Computed properties of Hf2Pd3In (P-3m1)

The starting structure is a calculated one from the Alexandria database (agm005797999).

The geometry is from r2SCAN (our DFT code, 500 eV cutoff) under symmetry constraints. Single-point runs followed with the hybrid HSE06 (our DFT code). Values from PBEsol (our DFT code) and the machine-learned potential SevenNet-0 follow a separate relaxation.

Computing times, on virtual CPUs of a shared AMD EPYC server
Method | k-points | One run
r2SCAN (our DFT code) | 9×9×3 | 84 s on 1 CPU
r2SCAN (VASP) | 9×9×3 | not given
PBEsol (our DFT code) | 9×9×3 | 48 s on 1 CPU
r2SCAN+rVV10 (our DFT code) | 9×9×3 | 58 s on 1 CPU
HSE06 (our DFT code) | 9×9×3 | 66 s on 16 CPUs
SevenNet-0 | n/a | under 1 s on 1 CPU
One run is the wall time to compute the 12-atom cell from scratch, at fixed geometry with those k-points, plus any analysis of its bands, orbitals and charges, which differs between methods.

HSE06 tends to make a metal's bands too wide and its moments too large, so a GGA is often nearer to measurement. The density of states is a broadened average over interpolated bands, and can be 20% or more from the value at the Fermi level itself.

Property | Method and value
Formation energy (eV/atom) | r2SCAN gives −0.699, PBEsol gives −0.679, SevenNet-0 gives −0.677
Volume per atom (Å³) | r2SCAN gives 17.90, PBEsol gives 17.55, SevenNet-0 gives 18.39
Bulk modulus (GPa) | PBEsol gives 157
Density of states within 0.4 eV of E_F (states/eV per atom) | r2SCAN gives 0.57, HSE06 gives 0.46, PBEsol gives 0.63
Shear modulus (GPa) | PBEsol gives 41
Debye temperature from elasticity (K) | PBEsol gives 234
Highest phonon at Γ (cm⁻¹) | PBEsol gives 150, SevenNet-0 gives 143

It has no band gap in r2SCAN, and the states at the Fermi level are mainly Hf d and Pd d. It has none in HSE06 either.

At 0 K, PBEsol finds no imaginary vibration at the zone centre, though SevenNet-0 finds almost no stiffness against one strain.

The crystal is trigonal, P-3m1 (No. 164), with a = 4.646 Å, c = 11.486 Å. Its sites are Pd 2c (0, 0, 0.2418), 2d (1/3, 2/3, 0.4233), 2d (2/3, 1/3, 0.0633); In 2d (2/3, 1/3, 0.3322); Hf 1a (0, 0, 0), 1b (0, 0, 1/2), 2d (1/3, 2/3, 0.1773).